Relaxed structures: Ba2TiPbO6

In Ba2TiPbO6, every Ti atom was replaced by Zr or Hf. Each began in the structure of Ba2TiPbO6, and the atoms and the lattice relaxed within its symmetry.

Ba2ZrPbO6 (P4/mmm), held on the lattice of Ba2TiPbO6, relaxed in PBE:
{"group": "P4/mmm", "cell": {"a": 4.194, "c": 8.339}, "sites": [["Ba", "2h", 0.5, 0.5, 0.2485], ["O", "2e", 0, 0.5, 0.5], ["O", "2f", 0, 0.5, 0], ["O", "2g", 0, 0, 0.2447], ["Pb", "1b", 0, 0, 0.5], ["Zr", "1a", 0, 0, 0]]}
